Relaxed structures: Hf4Ti3C3N4

The amount of Mn in Hf4Ti3C3N4 was varied, by putting it in place of one Ti atom (site 2 of 3) in cells of 42 and 28 atoms. In each cell the atoms and the lattice relaxed.

Hf4Ti3C3N4 (R3m), relaxed in PBEsol:
{"group": "R3m", "cell": {"a": 3.141, "c": 53.43}, "sites": [["C", "3a", 0, 0, 0.0721], ["C", "3a", 0, 0, 0.79], ["C", "3a", 0, 0, 0.9285], ["Hf", "3a", 0, 0, 0.4313], ["Hf", "3a", 0, 0, 0.5706], ["Hf", "3a", 0, 0, 0.7148], ["Hf", "3a", 0, 0, 0.9975], ["N", "3a", 0, 0, 0.212], ["N", "3a", 0, 0, 0.3554], ["N", "3a", 0, 0, 0.5017], ["N", "3a", 0, 0, 0.6407], ["Ti", "3a", 0, 0, 0.1453], ["Ti", "3a", 0, 0, 0.2839], ["Ti", "3a", 0, 0, 0.8562]]}

Mn substituting for Ti (site 2 of 3) in Hf4Ti3C3N4 (R3m), 11.1% Mn, spin-polarized, relaxed in r2SCAN:
42
Lattice="4.754 -2.7447 -0.0003 4.7538 2.7443 -0.0002 -1.5856 0.9154 17.943" pbc="T T T"
Hf 0 0 0.139
Hf 3.169 0 0.144
Hf 6.339 0 0.144
N 1.582 -0.914 1.364
N 4.754 -0.917 1.363
N 3.171 1.831 1.364
Ti 3.169 -1.83 2.656
Ti 1.583 0.913 2.656
Ti 4.755 0.917 2.656
C 0 0 3.842
C 3.169 0 3.847
C 6.338 0 3.847
Hf 1.576 -0.91 5.156
Hf 4.754 -0.925 5.154
Hf 3.177 1.835 5.155
N 3.119 -1.801 6.487
N 1.634 0.944 6.487
N 4.753 0.857 6.487
Mn 0 0 7.74
Ti 3.169 0 7.758
Ti 6.338 0 7.758
N 1.647 -0.951 8.886
N 4.753 -0.842 8.886
N 3.106 1.794 8.886
Ti 3.176 -1.834 10.158
Ti 1.577 0.911 10.159
Ti 4.754 0.923 10.159
C -0.001 0 11.311
C 3.169 0 11.319
C 6.338 0 11.318
Hf 1.584 -0.915 12.681
Hf 4.753 -0.914 12.681
Hf 3.168 1.83 12.681
C 3.169 -1.83 14.081
C 1.584 0.915 14.082
C 4.753 0.915 14.082
Hf -0.001 0.001 15.337
Hf 3.168 0 15.34
Hf 6.338 0 15.339
N 1.584 -0.914 16.763
N 4.753 -0.916 16.762
N 3.169 1.831 16.762

Mn substituting for Ti (site 2 of 3) in Hf4Ti3C3N4 (R3m), 11.1% Mn, spin-polarized, relaxed in PBEsol:
42
Lattice="4.7199 -2.725 -0.0003 4.7196 2.7245 -0.0001 -1.5741 0.9088 17.7865" pbc="T T T"
Hf 0 0 0.142
Hf 3.146 0 0.145
Hf 6.293 0 0.145
N 1.571 -0.907 1.38
N 4.72 -0.91 1.38
N 3.148 1.817 1.38
Ti 3.145 -1.816 2.633
Ti 1.574 0.908 2.633
Ti 4.72 0.908 2.633
C 0 0 3.815
C 3.146 0 3.819
C 6.293 0 3.819
Hf 1.563 -0.902 5.128
Hf 4.72 -0.92 5.128
Hf 3.156 1.822 5.128
N 3.111 -1.796 6.451
N 1.608 0.929 6.451
N 4.719 0.868 6.451
Mn 0.001 -0.001 7.696
Ti 3.147 0 7.683
Ti 6.293 -0.001 7.683
N 1.604 -0.926 8.8
N 4.719 -0.872 8.8
N 3.115 1.799 8.8
Ti 3.161 -1.825 10.04
Ti 1.559 0.9 10.042
Ti 4.72 0.924 10.042
C 0 0 11.198
C 3.146 0 11.202
C 6.292 0 11.202
Hf 1.575 -0.909 12.561
Hf 4.719 -0.906 12.56
Hf 3.144 1.816 12.56
C 3.146 -1.817 13.942
C 1.572 0.908 13.943
C 4.719 0.909 13.943
Hf -0.001 0.001 15.211
Hf 3.145 0 15.214
Hf 6.292 0 15.214
N 1.573 -0.908 16.611
N 4.718 -0.909 16.611
N 3.146 1.818 16.611

Mn substituting for Ti (site 2 of 3) in Hf4Ti3C3N4 (R3m), 16.7% Mn, spin-polarized, relaxed in r2SCAN:
28
Lattice="-3.1705 0 0 1.5853 -2.7458 0 0 1.8305 35.9576" pbc="T T T"
Hf 0 0 0.094
N -1.585 -0.915 1.331
Ti 0 -1.831 2.622
C 0 0 3.8
Hf -1.585 -0.915 5.182
N 0 -1.831 6.386
Mn 0 0 7.763
N -1.585 -0.915 9.043
Ti 0 -1.831 10.165
C 0 0 11.4
Hf -1.585 -0.915 12.74
C 0 -1.831 14.149
Hf 0 0 15.413
N -1.585 -0.915 16.832
Hf -1.585 0.915 18.147
N 0 0 19.379
Ti -1.585 -0.915 20.671
C -1.585 0.915 21.856
Hf 0 0 23.163
N -1.585 -0.915 24.517
Ti -1.585 0.915 25.741
N 0 0 26.865
Ti -1.585 -0.915 28.12
C -1.585 0.915 29.297
Hf 0 0 30.649
C -1.585 -0.915 32.053
Hf -1.585 0.915 33.317
N 0 0 34.731

Mn substituting for Ti (site 2 of 3) in Hf4Ti3C3N4 (R3m), 16.7% Mn, spin-polarized, relaxed in PBEsol:
28
Lattice="-3.1386 0 0 1.5693 -2.7181 0 0 1.8121 35.2899" pbc="T T T"
Hf 0 0 0.242
N -1.569 -0.906 1.492
Ti 0 -1.812 2.72
C 0 0 3.93
Hf -1.569 -0.906 5.245
N 0 -1.812 6.544
Mn 0 0 7.614
N -1.569 -0.906 8.593
Ti 0 -1.812 9.782
C 0 0 10.969
Hf -1.569 -0.906 12.347
C 0 -1.812 13.713
Hf 0 0 15.003
N -1.569 -0.906 16.396
Hf -1.569 0.906 17.708
N 0 0 18.959
Ti -1.569 -0.906 20.215
C -1.569 0.906 21.396
Hf 0 0 22.708
N -1.569 -0.906 24.057
Ti -1.569 0.906 25.263
N 0 0 26.39
Ti -1.569 -0.906 27.624
C -1.569 0.906 28.797
Hf 0 0 30.151
C -1.569 -0.906 31.537
Hf -1.569 0.906 32.814
N 0 0 34.206
